Relaxed structures: C4H9N7

In C4H9N7, every N atom was replaced by P, As or Sb. Each began in the structure of C4H9N7, and the atoms and the lattice relaxed within its symmetry.

C4H9N7 (P21/m), relaxed in rVV10:
{"group": "P2_1/m", "cell": {"a": 7.045, "b": 6.664, "c": 7.621, "beta": 96.38}, "sites": [["C", "2e", 0.0816, 0.25, 0.3296], ["C", "2e", 0.2155, 0.25, 0.1941], ["C", "4f", 0.1078, 0.638, 0.7033], ["H", "2e", 0.0074, 0.25, 0.9783], ["H", "2e", 0.1516, 0.25, 0.4644], ["H", "2e", 0.2446, 0.25, 0.9282], ["H", "2e", 0.4493, 0.25, 0.3798], ["H", "2e", 0.4978, 0.25, 0.1543], ["H", "4f", 0.1369, 0.5606, 0.8289], ["H", "4f", 0.1546, 0.5623, 0.5894], ["N", "2e", 0.1514, 0.25, 0.0229], ["N", "2e", 0.2409, 0.75, 0.1492], ["N", "2e", 0.2718, 0.75, 0.3247], ["N", "2e", 0.4017, 0.25, 0.2467], ["N", "2e", 0.4093, 0.75, 0.0852], ["N", "2e", 0.4548, 0.25, 0.7788], ["N", "2e", 0.4603, 0.75, 0.3692]]}

C4H9N7 (P21/m), relaxed in HSE06+D3(BJ):
{"group": "P2_1/m", "cell": {"a": 7.063, "b": 6.937, "c": 7.534, "beta": 96.96}, "sites": [["C", "2e", 0.0825, 0.25, 0.3279], ["C", "2e", 0.2128, 0.25, 0.1909], ["C", "4f", 0.1046, 0.6435, 0.7046], ["H", "2e", 0.0042, 0.25, 0.9762], ["H", "2e", 0.1543, 0.25, 0.463], ["H", "2e", 0.2379, 0.25, 0.9247], ["H", "2e", 0.4445, 0.25, 0.3771], ["H", "2e", 0.4911, 0.25, 0.1514], ["H", "4f", 0.1355, 0.5695, 0.8308], ["H", "4f", 0.1495, 0.5714, 0.5898], ["N", "2e", 0.147, 0.25, 0.0197], ["N", "2e", 0.2489, 0.75, 0.1484], ["N", "2e", 0.2802, 0.75, 0.3228], ["N", "2e", 0.3967, 0.25, 0.2437], ["N", "2e", 0.4136, 0.75, 0.0858], ["N", "2e", 0.4528, 0.25, 0.7786], ["N", "2e", 0.4648, 0.75, 0.368]]}

C4H9P7 (P21/m), unstable to distortion according to a learned potential, relaxed in HSE06+D3(BJ):
{"group": "P2_1/m", "cell": {"a": 7.645, "b": 6.984, "c": 10.754, "beta": 95.73}, "sites": [["C", "2e", 0.0959, 0.25, 0.3267], ["C", "2e", 0.194, 0.25, 0.2156], ["C", "4f", 0.0766, 0.644, 0.6748], ["H", "2e", 0.0983, 0.75, 0.9378], ["H", "2e", 0.1775, 0.25, 0.9624], ["H", "2e", 0.1783, 0.25, 0.4146], ["H", "2e", 0.4804, 0.75, 0.8591], ["H", "2e", 0.4901, 0.25, 0.3645], ["H", "4f", 0.1012, 0.5715, 0.5894], ["H", "4f", 0.1216, 0.5671, 0.7593], ["P", "2e", 0.0847, 0.25, 0.0693], ["P", "2e", 0.1836, 0.75, 0.2049], ["P", "2e", 0.3074, 0.75, 0.3865], ["P", "2e", 0.3782, 0.25, 0.8112], ["P", "2e", 0.3788, 0.75, 0.0828], ["P", "2e", 0.4159, 0.25, 0.2411], ["P", "2e", 0.4212, 0.25, 0.6228]]}

C4H9As7 (P21/m), unstable to distortion according to a learned potential, relaxed in HSE06+D3(BJ):
{"group": "P2_1/m", "cell": {"a": 9.338, "b": 5.68, "c": 10.938, "beta": 92.83}, "sites": [["As", "2e", 0.0665, 0.75, 0.5886], ["As", "2e", 0.0808, 0.75, 0.0836], ["As", "2e", 0.101, 0.25, 0.5869], ["As", "2e", 0.1027, 0.25, 0.2546], ["As", "2e", 0.3225, 0.25, 0.4909], ["As", "2e", 0.3501, 0.25, 0.2782], ["As", "2e", 0.3916, 0.75, 0.2289], ["C", "2e", 0.2753, 0.75, 0.0837], ["C", "2e", 0.349, 0.75, 0.9673], ["C", "4f", 0.2848, 0.619, 0.8577], ["H", "2e", 0.0437, 0.25, 0.1238], ["H", "2e", 0.0676, 0.75, 0.2211], ["H", "2e", 0.273, 0.75, 0.318], ["H", "2e", 0.4552, 0.25, 0.5737], ["H", "2e", 0.4654, 0.75, 0.9761], ["H", "4f", 0.1854, 0.5269, 0.872], ["H", "4f", 0.357, 0.5284, 0.7992]]}
